Relaxed structures: TiW2CN2

One point defect at a time was put into TiW2CN2: N-on-C antisite; C-on-N antisite; W-on-Ti antisite. The perfect cell has 24 atoms. Its lattice was held, and the atoms relaxed.

TiW2CN2 (P-6m2), relaxed in r2SCAN:
{"group": "P-6m2", "cell": {"a": 2.879, "c": 8.411}, "sites": [["C", "1c", "1/3", "2/3", 0], ["N", "2h", "1/3", "2/3", 0.3299], ["Ti", "1f", "2/3", "1/3", 0.5], ["W", "2i", "2/3", "1/3", 0.1678]]}

A neutral N-on-C antisite in TiW2CN2 (P-6m2), 24-atom cell, relaxed in r2SCAN:
{"group": "P-6m2", "cell": {"a": 5.758, "c": 8.411}, "sites": [["C", "3j", 0.5001, 0.0002, 0], ["N", "1a", 0, 0, 0], ["N", "2g", 0, 0, 0.3283], ["N", "6n", 0.0019, 0.5009, 0.329], ["Ti", "1f", "2/3", "1/3", 0.5], ["Ti", "3k", 0.1667, 0.3334, 0.5], ["W", "2i", "2/3", "1/3", 0.1678], ["W", "6n", 0.1671, 0.3342, 0.1682]]}

A neutral N-on-C antisite in TiW2CN2 (P-6m2), 24-atom cell, relaxed in PBEsol:
{"group": "P-6m2", "cell": {"a": 5.732, "c": 8.368}, "sites": [["C", "3j", 0.5, 0.0001, 0], ["N", "1a", 0, 0, 0], ["N", "2g", 0, 0, 0.3296], ["N", "6n", 0.0017, 0.5009, 0.3303], ["Ti", "1f", "2/3", "1/3", 0.5], ["Ti", "3k", 0.1667, 0.3335, 0.5], ["W", "2i", "2/3", "1/3", 0.1684], ["W", "6n", 0.1669, 0.3339, 0.1687]]}

A neutral C-on-N antisite in TiW2CN2 (P-6m2), 24-atom cell, relaxed in r2SCAN:
{"group": "P3m1", "cell": {"a": 5.758, "c": 8.411}, "sites": [["C", "1a", 0, 0, 0.0005], ["C", "1a", 0, 0, 0.6693], ["C", "3d", 0.5008, 0.0016, 0.0011], ["N", "1a", 0, 0, 0.3291], ["N", "3d", 0.0008, 0.5004, 0.6696], ["N", "3d", 0.5002, 0.0004, 0.3301], ["Ti", "1c", "2/3", "1/3", 0.5003], ["Ti", "3d", 0.1662, 0.3324, 0.5004], ["W", "1c", "2/3", "1/3", 0.1677], ["W", "1c", "2/3", "1/3", 0.8321], ["W", "3d", 0.1665, 0.333, 0.8316], ["W", "3d", 0.1666, 0.3333, 0.1676]]}

A neutral C-on-N antisite in TiW2CN2 (P-6m2), 24-atom cell, relaxed in PBEsol:
{"group": "P3m1", "cell": {"a": 5.732, "c": 8.368}, "sites": [["C", "1a", 0, 0, 0.0004], ["C", "1a", 0, 0, 0.6683], ["C", "3d", 0.5008, 0.0015, 0.0009], ["N", "1a", 0, 0, 0.3304], ["N", "3d", 0.0006, 0.5003, 0.6687], ["N", "3d", 0.5003, 0.0006, 0.3311], ["Ti", "1c", "2/3", "1/3", 0.5002], ["Ti", "3d", 0.1665, 0.3331, 0.5002], ["W", "1c", "2/3", "1/3", 0.1683], ["W", "1c", "2/3", "1/3", 0.8315], ["W", "3d", 0.1666, 0.3332, 0.8311], ["W", "3d", 0.1666, 0.3332, 0.1682]]}

A neutral W-on-Ti antisite in TiW2CN2 (P-6m2), 24-atom cell, relaxed in r2SCAN:
{"group": "P-6m2", "cell": {"a": 5.758, "c": 8.411}, "sites": [["C", "1a", 0, 0, 0], ["C", "3j", 0.5001, 0.0003, 0], ["N", "2g", 0, 0, 0.3293], ["N", "6n", 0.0003, 0.5001, 0.3324], ["Ti", "3k", 0.167, 0.3339, 0.5], ["W", "1f", "2/3", "1/3", 0.5], ["W", "2i", "2/3", "1/3", 0.1662], ["W", "6n", 0.1659, 0.3318, 0.1677]]}

A neutral W-on-Ti antisite in TiW2CN2 (P-6m2), 24-atom cell, relaxed in PBEsol:
{"group": "P-6m2", "cell": {"a": 5.732, "c": 8.368}, "sites": [["C", "1a", 0, 0, 0], ["C", "3j", 0.5001, 0.0002, 0], ["N", "2g", 0, 0, 0.3304], ["N", "6n", 0.0005, 0.5002, 0.3333], ["Ti", "3k", 0.1666, 0.3333, 0.5], ["W", "1f", "2/3", "1/3", 0.5], ["W", "2i", "2/3", "1/3", 0.1666], ["W", "6n", 0.166, 0.332, 0.1683]]}
